Relaxed structures: Ag4CuIn

Films of Ag4CuIn with (110) faces were cut to different thicknesses. Each has the bulk's composition, and bare surfaces. Indices refer to the conventional cell of the ordered crystal (P4/mmm). The in-plane lattice was held at the bulk's, and all atoms relaxed.

Ag4CuIn (P4/mmm), relaxed in PBEsol:
{"group": "P4/mmm", "cell": {"a": 2.985, "c": 11.224}, "sites": [["Ag", "2g", 0, 0, 0.3131], ["Ag", "2h", 0.5, 0.5, 0.141], ["Cu", "1a", 0, 0, 0], ["In", "1d", 0.5, 0.5, 0.5]]}

Ag4CuIn (P4/mmm), relaxed in r2SCAN+D3(BJ):
{"group": "P4/mmm", "cell": {"a": 2.987, "c": 11.291}, "sites": [["Ag", "2g", 0, 0, 0.3128], ["Ag", "2h", 0.5, 0.5, 0.1404], ["Cu", "1a", 0, 0, 0], ["In", "1d", 0.5, 0.5, 0.5]]}

The (110) surface of Ag4CuIn (P4/mmm), 4.2 Å film, relaxed in r2SCAN:
12
Lattice="11.4011 0 0 0 4.2573 0 0 0 15.0878" pbc="T T F"
In 5.701 0 5.842
Ag 3.956 2.129 6.548
Ag 7.445 2.129 6.548
Ag 1.93 0 6.555
Ag 9.472 0 6.555
Cu 0 2.129 6.855
Cu 0 0 8.233
Ag 3.956 0 8.54
Ag 7.445 0 8.54
Ag 1.93 2.129 8.533
Ag 9.472 2.129 8.533
In 5.701 2.129 9.246

The (110) surface of Ag4CuIn (P4/mmm), 4.2 Å film, relaxed in PBEsol:
12
Lattice="11.2239 0 0 0 4.2213 0 0 0 15.0878" pbc="T T F"
In 5.612 0 5.941
Ag 1.838 0 6.55
Ag 9.386 0 6.55
Ag 3.832 2.111 6.556
Ag 7.392 2.111 6.556
Cu 0 2.111 6.782
Cu 0 0 8.306
Ag 3.832 0 8.531
Ag 7.392 0 8.531
Ag 1.838 2.111 8.538
Ag 9.386 2.111 8.538
In 5.612 2.111 9.147

The (110) surface of Ag4CuIn (P4/mmm), 4.2 Å film, relaxed in r2SCAN+D3(BJ):
12
Lattice="11.2783 0 0 0 4.2273 0 0 0 15.0878" pbc="T T F"
In 5.639 0 5.867
Ag 1.85 0 6.527
Ag 9.428 0 6.527
Ag 3.862 2.114 6.546
Ag 7.417 2.114 6.546
Cu 0 2.114 6.799
Cu 0 0 8.289
Ag 3.862 0 8.542
Ag 7.417 0 8.542
Ag 1.85 2.114 8.561
Ag 9.428 2.114 8.561
In 5.639 2.114 9.221

The (110) surface of Ag4CuIn (P4/mmm), 6.3 Å film, relaxed in r2SCAN:
18
Lattice="11.4011 0 0 0 4.2573 0 0 0 17.1756" pbc="T T F"
In 5.701 0 6.105
Ag 3.664 2.129 6.487
Ag 7.738 2.129 6.487
Ag 1.654 0 6.582
Ag 9.747 0 6.582
Cu 0 2.129 6.774
Cu 0 0 8.588
Ag 3.757 0 8.588
Ag 7.645 0 8.588
Ag 1.813 2.129 8.588
In 5.701 2.129 8.588
Ag 9.589 2.129 8.588
Cu 0 2.129 10.402
Ag 1.654 0 10.594
Ag 9.747 0 10.594
Ag 3.664 2.129 10.689
Ag 7.738 2.129 10.689
In 5.701 0 11.071

The (110) surface of Ag4CuIn (P4/mmm), 6.3 Å film, relaxed in PBEsol:
18
Lattice="11.2239 0 0 0 4.2213 0 0 0 17.1756" pbc="T T F"
In 5.612 0 6.107
Ag 3.612 2.111 6.499
Ag 7.612 2.111 6.499
Ag 1.642 0 6.595
Ag 9.582 0 6.595
Cu 0 2.111 6.756
Cu 0 0 8.588
Ag 3.698 0 8.588
Ag 7.526 0 8.588
Ag 1.779 2.111 8.588
In 5.612 2.111 8.588
Ag 9.445 2.111 8.588
Cu 0 2.111 10.419
Ag 1.642 0 10.58
Ag 9.582 0 10.58
Ag 3.612 2.111 10.676
Ag 7.612 2.111 10.676
In 5.612 0 11.068

The (110) surface of Ag4CuIn (P4/mmm), 6.3 Å film, relaxed in r2SCAN+D3(BJ):
18
Lattice="11.2783 0 0 0 4.2273 0 0 0 17.1756" pbc="T T F"
In 5.639 0 5.973
Ag 3.639 2.114 6.466
Ag 7.639 2.114 6.466
Ag 1.642 0 6.568
Ag 9.636 0 6.568
Cu 0 2.114 6.765
Cu 0 0 8.588
Ag 3.729 0 8.588
Ag 7.549 0 8.588
Ag 1.802 2.114 8.588
In 5.639 2.114 8.588
Ag 9.477 2.114 8.588
Cu 0 2.114 10.411
Ag 1.642 0 10.608
Ag 9.636 0 10.608
Ag 3.639 2.114 10.709
Ag 7.639 2.114 10.709
In 5.639 0 11.203

The (110) surface of Ag4CuIn (P4/mmm), 8.4 Å film, relaxed in r2SCAN:
24
Lattice="11.4011 0 0 0 4.2573 0 0 0 19.2634" pbc="T T F"
In 5.701 0 5.906
Ag 3.609 2.129 6.463
Ag 7.792 2.129 6.463
Ag 1.587 0 6.58
Ag 9.814 0 6.58
Cu 0 2.129 6.783
Ag 3.737 0 8.494
Ag 7.665 0 8.494
In 5.701 2.129 8.466
Ag 1.768 2.129 8.648
Ag 9.633 2.129 8.648
Cu 0 0 8.657
Ag 1.768 0 10.615
Ag 9.633 0 10.615
Cu 0 2.129 10.607
In 5.701 0 10.797
Ag 3.737 2.129 10.77
Ag 7.665 2.129 10.77
Cu 0 0 12.481
Ag 1.587 2.129 12.684
Ag 9.814 2.129 12.684
Ag 3.609 0 12.8
Ag 7.792 0 12.8
In 5.701 2.129 13.357

The (110) surface of Ag4CuIn (P4/mmm), 8.4 Å film, relaxed in PBEsol:
24
Lattice="11.2239 0 0 0 4.2213 0 0 0 19.2634" pbc="T T F"
In 5.612 0 5.954
Ag 3.553 2.111 6.483
Ag 7.671 2.111 6.483
Ag 1.576 0 6.596
Ag 9.648 0 6.596
Cu 0 2.111 6.767
Ag 3.676 0 8.512
Ag 7.548 0 8.512
In 5.612 2.111 8.473
Ag 1.738 2.111 8.648
Ag 9.486 2.111 8.648
Cu 0 0 8.659
Ag 1.738 0 10.615
Ag 9.486 0 10.615
Cu 0 2.111 10.605
In 5.612 0 10.791
Ag 3.676 2.111 10.751
Ag 7.548 2.111 10.751
Cu 0 0 12.497
Ag 1.576 2.111 12.668
Ag 9.648 2.111 12.668
Ag 3.553 0 12.78
Ag 7.671 0 12.78
In 5.612 2.111 13.309

The (110) surface of Ag4CuIn (P4/mmm), 8.4 Å film, relaxed in r2SCAN+D3(BJ):
24
Lattice="11.2783 0 0 0 4.2273 0 0 0 19.2634" pbc="T T F"
In 5.639 0 5.904
Ag 3.57 2.114 6.454
Ag 7.708 2.114 6.454
Ag 1.576 0 6.563
Ag 9.703 0 6.563
Cu 0 2.114 6.76
Ag 3.695 0 8.503
Ag 7.584 0 8.503
In 5.639 2.114 8.465
Cu 0 0 8.647
Ag 1.742 2.114 8.647
Ag 9.536 2.114 8.647
Ag 1.742 0 10.617
Ag 9.536 0 10.617
Cu 0 2.114 10.617
In 5.639 0 10.799
Ag 3.695 2.114 10.761
Ag 7.584 2.114 10.761
Cu 0 0 12.504
Ag 1.576 2.114 12.7
Ag 9.703 2.114 12.7
Ag 3.57 0 12.809
Ag 7.708 0 12.809
In 5.639 2.114 13.36
